Relaxed structures: IrO2

The amount of Se in IrO2 was varied, by putting it in place of one Ir atom in cells of 48, 24 and 12 atoms. In each cell the atoms and the lattice relaxed.

IrO2 (P42/mnm), relaxed in BEEF-vdW (VASP):
{"group": "P4_2/mnm", "cell": {"a": 4.559, "c": 3.203}, "sites": [["Ir", "2a", 0, 0, 0], ["O", "4f", 0.1916, 0.8084, 0.5]]}

Se substituting for Ir in IrO2 (P42/mnm), 6.25% Se, relaxed in r2SCAN (our DFT code):
{"group": "Fmmm", "cell": {"a": 12.659, "b": 12.715, "c": 12.725}, "sites": [["Ir", "4b", 0, 0, 0.5], ["Ir", "8c", 0, 0.25, 0.25], ["Ir", "8f", 0.25, 0.25, 0.25], ["Ir", "8g", 0.2497, 0, 0.5], ["Ir", "16n", 0.1249, 0, 0.2513], ["Ir", "16o", 0.1254, 0.2493, 0.5], ["O", "8h", 0, 0.154, 0.5], ["O", "8h", 0, 0.1553, 0], ["O", "16k", 0.25, 0.0958, 0.25], ["O", "16m", 0, 0.0955, 0.2502], ["O", "16n", 0.1249, 0, 0.4051], ["O", "16n", 0.1278, 0, 0.0975], ["O", "16o", 0.2494, 0.1541, 0], ["O", "32p", 0.125, 0.2499, 0.3459], ["Se", "4a", 0, 0, 0]]}

Se substituting for Ir in IrO2 (P42/mnm), 6.25% Se, relaxed in PBEsol (our DFT code):
{"group": "Fmmm", "cell": {"a": 12.634, "b": 12.674, "c": 12.68}, "sites": [["Ir", "4b", 0, 0, 0.5], ["Ir", "8c", 0, 0.25, 0.25], ["Ir", "8f", 0.25, 0.25, 0.25], ["Ir", "8g", 0.2494, 0, 0.5], ["Ir", "16n", 0.1251, 0, 0.2513], ["Ir", "16o", 0.1254, 0.2492, 0.5], ["O", "8h", 0, 0.154, 0.5], ["O", "8h", 0, 0.1563, 0], ["O", "16k", 0.25, 0.0956, 0.25], ["O", "16m", 0, 0.0954, 0.2499], ["O", "16n", 0.1246, 0, 0.4051], ["O", "16n", 0.1285, 0, 0.0976], ["O", "16o", 0.2494, 0.1542, 0], ["O", "32p", 0.125, 0.2497, 0.3457], ["Se", "4a", 0, 0, 0]]}

Se substituting for Ir in IrO2 (P42/mnm), 6.25% Se, relaxed in BEEF-vdW (VASP):
{"group": "Fmmm", "cell": {"a": 12.828, "b": 12.919, "c": 12.93}, "sites": [["Ir", "4b", 0, 0, 0.5], ["Ir", "8c", 0, 0.25, 0.25], ["Ir", "8f", 0.25, 0.25, 0.25], ["Ir", "8g", 0.2497, 0, 0.5], ["Ir", "16n", 0.1251, 0, 0.2513], ["Ir", "16o", 0.1253, 0.2492, 0.5], ["O", "8h", 0, 0.1538, 0.5], ["O", "8h", 0, 0.1556, 0], ["O", "16k", 0.25, 0.0959, 0.25], ["O", "16m", 0, 0.0957, 0.2501], ["O", "16n", 0.1247, 0, 0.4049], ["O", "16n", 0.1276, 0, 0.0975], ["O", "16o", 0.2494, 0.154, 0], ["O", "32p", 0.125, 0.2497, 0.346], ["Se", "4a", 0, 0, 0]]}

Se substituting for Ir in IrO2 (P42/mnm), 6.25% Se, relaxed in HSE06 (our DFT code):
{"group": "Fmmm", "cell": {"a": 12.536, "b": 12.66, "c": 12.678}, "sites": [["Ir", "4b", 0, 0, 0.5], ["Ir", "8c", 0, 0.25, 0.25], ["Ir", "8f", 0.25, 0.25, 0.25], ["Ir", "8g", 0.2492, 0, 0], ["Ir", "16n", 0.1246, 0, 0.2517], ["Ir", "16o", 0.1256, 0.2498, 0.5], ["O", "8h", 0, 0.1528, 0], ["O", "8h", 0, 0.1546, 0.5], ["O", "16k", 0.25, 0.096, 0.25], ["O", "16m", 0, 0.0959, 0.2515], ["O", "16n", 0.1253, 0, 0.097], ["O", "16n", 0.1254, 0, 0.4057], ["O", "16o", 0.2488, 0.1535, 0], ["O", "32p", 0.125, 0.2495, 0.1539], ["Se", "4a", 0, 0, 0]]}

Se substituting for Ir in IrO2 (P42/mnm), 6.25% Se, relaxed in HISS (our DFT code):
{"group": "Fmmm", "cell": {"a": 12.403, "b": 12.461, "c": 12.806}, "sites": [["Ir", "4b", 0, 0, 0.5], ["Ir", "8c", 0, 0.25, 0.25], ["Ir", "8f", 0.25, 0.25, 0.25], ["Ir", "8g", 0.246, 0, 0], ["Ir", "16n", 0.124, 0, 0.2525], ["Ir", "16o", 0.1259, 0.2493, 0], ["O", "8h", 0, 0.1446, 0], ["O", "8h", 0, 0.1532, 0.5], ["O", "16k", 0.25, 0.098, 0.25], ["O", "16m", 0, 0.0985, 0.255], ["O", "16n", 0.1121, 0, 0.0916], ["O", "16n", 0.128, 0, 0.4063], ["O", "16o", 0.2487, 0.1521, 0], ["O", "32p", 0.1249, 0.2484, 0.1544], ["Se", "4a", 0, 0, 0]]}

Se substituting for Ir in IrO2 (P42/mnm), 12.5% Se, relaxed in r2SCAN (our DFT code):
{"group": "Immm", "cell": {"a": 6.365, "b": 6.388, "c": 12.649}, "sites": [["Ir", "2c", 0, 0, 0.5], ["Ir", "4i", 0, 0, 0.2512], ["Ir", "4j", 0, 0.5, 0.1246], ["Ir", "4j", 0, 0.5, 0.374], ["O", "4e", 0.1907, 0.5, 0.5], ["O", "4f", 0.1909, 0.5, 0], ["O", "8l", 0, 0.1924, 0.3755], ["O", "8l", 0, 0.1932, 0.1278], ["O", "8m", 0.1924, 0.5, 0.2491], ["Se", "2a", 0, 0, 0]]}

Se substituting for Ir in IrO2 (P42/mnm), 12.5% Se, relaxed in PBEsol (our DFT code):
{"group": "Immm", "cell": {"a": 6.345, "b": 6.364, "c": 12.636}, "sites": [["Ir", "2c", 0, 0, 0.5], ["Ir", "4i", 0, 0, 0.2515], ["Ir", "4j", 0, 0.5, 0.1249], ["Ir", "4j", 0, 0.5, 0.3741], ["O", "4e", 0.1891, 0.5, 0.5], ["O", "4f", 0.1904, 0.5, 0], ["O", "8l", 0, 0.1923, 0.3756], ["O", "8l", 0, 0.1934, 0.1287], ["O", "8m", 0.1919, 0.5, 0.2491], ["Se", "2a", 0, 0, 0]]}

Se substituting for Ir in IrO2 (P42/mnm), 12.5% Se, relaxed in BEEF-vdW (VASP):
{"group": "Immm", "cell": {"a": 6.467, "b": 6.488, "c": 12.827}, "sites": [["Ir", "2c", 0, 0, 0.5], ["Ir", "4i", 0, 0, 0.2513], ["Ir", "4j", 0, 0.5, 0.1248], ["Ir", "4j", 0, 0.5, 0.3742], ["O", "4e", 0.1903, 0.5, 0.5], ["O", "4f", 0.191, 0.5, 0], ["O", "8l", 0, 0.1927, 0.3755], ["O", "8l", 0, 0.1933, 0.1279], ["O", "8m", 0.1923, 0.5, 0.2491], ["Se", "2a", 0, 0, 0]]}

Se substituting for Ir in IrO2 (P42/mnm), 12.5% Se, relaxed in HSE06 (our DFT code):
{"group": "Immm", "cell": {"a": 6.331, "b": 6.378, "c": 12.514}, "sites": [["Ir", "2c", 0, 0, 0.5], ["Ir", "4i", 0, 0, 0.251], ["Ir", "4j", 0, 0.5, 0.1243], ["Ir", "4j", 0, 0.5, 0.3737], ["O", "4e", 0.1926, 0.5, 0.5], ["O", "4f", 0.1916, 0.5, 0], ["O", "8l", 0, 0.1918, 0.126], ["O", "8l", 0, 0.193, 0.3757], ["O", "8m", 0.194, 0.5, 0.2491], ["Se", "2a", 0, 0, 0]]}

Se substituting for Ir in IrO2 (P42/mnm), 12.5% Se, relaxed in HISS (our DFT code):
{"group": "Immm", "cell": {"a": 6.241, "b": 6.39, "c": 12.352}, "sites": [["Ir", "2c", 0, 0, 0.5], ["Ir", "4i", 0, 0, 0.2481], ["Ir", "4j", 0, 0.5, 0.1222], ["Ir", "4j", 0, 0.5, 0.372], ["O", "4e", 0.2115, 0.5, 0.5], ["O", "4f", 0.1979, 0.5, 0], ["O", "8l", 0, 0.183, 0.1144], ["O", "8l", 0, 0.1893, 0.3738], ["O", "8m", 0.1961, 0.5, 0.2495], ["Se", "2a", 0, 0, 0]]}

Se substituting for Ir in IrO2 (P42/mnm), 25% Se, relaxed in r2SCAN (our DFT code) (doubtful):
{"group": "Immm", "cell": {"a": 6.331, "b": 6.368, "c": 6.436}, "sites": [["Ir", "2b", 0, 0.5, 0.5], ["Ir", "4f", 0.2474, 0, 0.5], ["O", "4g", 0, 0.3081, 0], ["O", "4h", 0, 0.1921, 0.5], ["O", "8m", 0.2453, 0.5, 0.3055], ["Se", "2a", 0, 0, 0]]}

Se substituting for Ir in IrO2 (P42/mnm), 25% Se, relaxed in PBEsol (our DFT code):
{"group": "Immm", "cell": {"a": 6.339, "b": 6.354, "c": 6.409}, "sites": [["Ir", "2b", 0, 0.5, 0.5], ["Ir", "4f", 0.2483, 0, 0.5], ["O", "4g", 0, 0.31, 0], ["O", "4h", 0, 0.1912, 0.5], ["O", "8m", 0.2431, 0.5, 0.3048], ["Se", "2a", 0, 0, 0]]}

Se substituting for Ir in IrO2 (P42/mnm), 25% Se, relaxed in BEEF-vdW (VASP):
{"group": "Immm", "cell": {"a": 6.432, "b": 6.474, "c": 6.53}, "sites": [["Ir", "2b", 0, 0.5, 0.5], ["Ir", "4f", 0.2482, 0, 0.5], ["O", "4g", 0, 0.3087, 0], ["O", "4h", 0, 0.1917, 0.5], ["O", "8m", 0.2445, 0.5, 0.3051], ["Se", "2a", 0, 0, 0]]}

Se substituting for Ir in IrO2 (P42/mnm), 25% Se, relaxed in r2SCAN+SOC (our DFT code):
{"group": "Immm", "cell": {"a": 6.335, "b": 6.386, "c": 6.445}, "sites": [["Ir", "2b", 0, 0.5, 0.5], ["Ir", "4f", 0.2477, 0, 0.5], ["O", "4g", 0, 0.3084, 0], ["O", "4h", 0, 0.1922, 0.5], ["O", "8m", 0.2454, 0.5, 0.3055], ["Se", "2a", 0, 0, 0]]}

Se substituting for Ir in IrO2 (P42/mnm), 25% Se, relaxed in HSE06 (our DFT code):
{"group": "Immm", "cell": {"a": 6.23, "b": 6.322, "c": 6.439}, "sites": [["Ir", "2b", 0, 0.5, 0.5], ["Ir", "4f", 0.2456, 0, 0.5], ["O", "4g", 0, 0.305, 0], ["O", "4h", 0, 0.1955, 0.5], ["O", "8m", 0.2488, 0, 0.1917], ["Se", "2a", 0, 0, 0]]}

Se substituting for Ir in IrO2 (P42/mnm), 25% Se, relaxed in HISS (our DFT code):
{"group": "Immm", "cell": {"a": 6.096, "b": 6.294, "c": 6.373}, "sites": [["Ir", "2b", 0, 0.5, 0.5], ["Ir", "4f", 0.2428, 0, 0.5], ["O", "4g", 0, 0.2868, 0], ["O", "4h", 0, 0.1969, 0.5], ["O", "8m", 0.2321, 0, 0.1828], ["Se", "2a", 0, 0, 0]]}
